Relaxed structures: NpIr2Si2

One point defect at a time was put into NpIr2Si2: Ir vacancy (4-fold site); Ir vacancy (5-fold site); Ir-on-Np antisite. The perfect cell has 40 atoms. In each cell the atoms and the lattice relaxed.

A neutral Ir vacancy (4-fold site) in NpIr2Si2 (P4/nmm), 40-atom cell, spin-polarized, not the ground state, relaxed in PBEsol:
{"group": "I-4m2", "cell": {"a": 8.194, "c": 19.327}, "sites": [["Ir", "2b", 0, 0, 0.5], ["Ir", "4f", 0, 0.5, 0.0004], ["Ir", "8g", 0.2476, 0.2476, 0.5], ["Ir", "8i", 0, 0.2494, 0.6872], ["Ir", "8i", 0, 0.2503, 0.1824], ["Np", "8i", 0, 0.2512, 0.8735], ["Np", "8i", 0, 0.255, 0.3722], ["Si", "2c", 0, 0.5, 0.25], ["Si", "2d", 0, 0.5, 0.75], ["Si", "4e", 0, 0, 0.2486], ["Si", "8h", 0.2474, 0.2526, 0.25], ["Si", "8i", 0, 0.2357, 0.0589], ["Si", "8i", 0, 0.247, 0.5667]]}

A neutral Ir vacancy (5-fold site) in NpIr2Si2 (P4/nmm), 40-atom cell, spin-polarized, not the ground state, relaxed in PBEsol:
{"group": "I4mm", "cell": {"a": 8.11, "c": 19.509}, "sites": [["Ir", "2a", 0, 0, 0.0641], ["Ir", "4b", 0, 0.5, 0.0624], ["Ir", "8c", 0.2432, 0.2432, 0.4367], ["Ir", "8d", 0, 0.2481, 0.7484], ["Ir", "8d", 0, 0.2506, 0.2494], ["Np", "2a", 0, 0, 0.3749], ["Np", "2a", 0, 0, 0.8788], ["Np", "4b", 0, 0.5, 0.3788], ["Np", "8c", 0.2489, 0.2489, 0.1205], ["Si", "2a", 0, 0, 0.1842], ["Si", "2a", 0, 0, 0.6764], ["Si", "4b", 0, 0.5, 0.1831], ["Si", "8c", 0.248, 0.248, 0.8158], ["Si", "8d", 0, 0.228, 0.5083], ["Si", "8d", 0, 0.2494, 0.9979]]}

A neutral Ir-on-Np antisite in NpIr2Si2 (P4/nmm), 40-atom cell, spin-polarized, not the ground state, relaxed in PBEsol:
{"group": "I4mm", "cell": {"a": 8.045, "c": 19.927}, "sites": [["Ir", "2a", 0, 0, 0.0595], ["Ir", "2a", 0, 0, 0.3535], ["Ir", "2a", 0, 0, 0.5752], ["Ir", "4b", 0, 0.5, 0.0653], ["Ir", "8c", 0.2397, 0.2397, 0.4344], ["Ir", "8d", 0, 0.246, 0.2479], ["Ir", "8d", 0, 0.2512, 0.7539], ["Np", "2a", 0, 0, 0.8787], ["Np", "4b", 0, 0.5, 0.3773], ["Np", "8c", 0.2497, 0.2497, 0.6233], ["Si", "2a", 0, 0, 0.1783], ["Si", "2a", 0, 0, 0.691], ["Si", "4b", 0, 0.5, 0.1849], ["Si", "8c", 0.2427, 0.2427, 0.3171], ["Si", "8d", 0, 0.2418, 0.5041], ["Si", "8d", 0, 0.252, 0.9964]]}
